Computed properties of NbMn2Fe (P4/mmm)

This crystal was modelled from NbRu2Fe (P4/mmm) by replacing Ru by Mn.

We optimised the atoms and lattice with plane-wave PBEsol in VASP, keeping the symmetry. We then ran the hybrid HSE06 (our DFT code) on the result. For comparison we relaxed it with the machine-learned potential SevenNet-0.

Computing times, on virtual CPUs of a shared AMD EPYC server
Method | k-points | One run
PBEsol (VASP) | 13×13×7 | not given
MS1 (VASP) | 13×13×7 | not given
r2SCAN (our DFT code) | 13×13×7 | 36 s on 1 CPU
HSE06 (our DFT code) | 11×11×6 | 41 s on 8 CPUs
RPA@PBEsol (VASP) | n/a | not given
SevenNet-0 | n/a | under 1 s on 1 CPU
PBEsol+DMFT (w2dynamics) | 20×20×10 | not given
One run is the wall time to compute the 4-atom cell from scratch, at fixed geometry with those k-points, plus any analysis of its bands, orbitals and charges, which differs between methods. The RPA's time for a cell covers about twenty starts of its program, on the primitive cell and several k-meshes, which count as one run. DMFT's k-points and times are for primitive cells, which can have fewer atoms, and one run covers its bands and all the iterations of its loop.

The formation energy's elemental references include antiferromagnetic fcc Mn. The anisotropy is the energy with the spins across an axis, as a mean over such directions, less that with them along it. Here that axis is the crystal's main axis of symmetry. It is the spin-orbit part alone, with no dipolar or shape energy, for a perfectly ordered crystal at 0 K, from the magnetic force theorem on a finer k-mesh than the one listed (in the first method, 22×22×12). In tests on 17 metals, PBEsol gave the measured sign for 16, but came within a factor of two for only 10. HSE06 tends to make a metal's bands too wide and its moments too large, so a GGA is often nearer to measurement. Bulk NbMn2Fe was computed with parallel spins. At its relaxed geometry under PBEsol, the lower of two antiparallel starts ends within 15 meV per magnetic atom, so the true order is left open.

Tetragonal, P4/mmm (No. 123), with a = 2.965 Å, c = 5.644 Å
Fe 1b (0, 0, 1/2)
Nb 1a (0, 0, 0)
Mn 2h (1/2, 1/2, 0.271)

At 0 K, PBEsol finds no imaginary vibration at the zone centre, though SevenNet-0 finds it unstable, with imaginary vibration in a supercell of 16 atoms (down to 37i cm⁻¹). In PBEsol it is unstable against its elements. The RPA's numerical error is about 5 meV per atom in a crystal with a clear gap and 15 in one without (40 in a magnetic metal), or at times three times that, so it doesn't resolve smaller differences. Its formation energies count from magnetic elements whose own energies can be 0.1 to 0.2 eV per atom off. In RPA@PBEsol (VASP), at the PBEsol geometry and so with some strain energy, this crystal's formation energy from the elements is 0.073 eV/atom.

Formation energy (eV/atom): PBEsol gives 0.066, SevenNet-0 gives −0.026
Spin moment per atom (μB): PBEsol gives 0.97, HSE06 gives 1.92
Volume per atom (Å³): PBEsol gives 12.40, SevenNet-0 gives 12.62
Magnetocrystalline anisotropy (positive for an easy axis), in meV/atom: PBEsol gives −0.106

It has no band gap in PBEsol, and the states at the Fermi level are mainly Mn d and Fe d. It has none in HSE06 either. Dynamical mean-field theory (PBEsol+DMFT in w2dynamics; U = 6.6 eV and J = 0.82 eV on Fe d; U = 6 eV and J = 0.76 eV on Mn d; U = 3 eV and J = 0.48 eV on Nb d) describes the paramagnet at 600 K. Such results depend on U and J. The paramagnet is a bad metal, in which d electrons of Fe scatter too strongly to form quasiparticles, so it has no mass enhancement. It has unscreened d moments of up to 1.8 μB.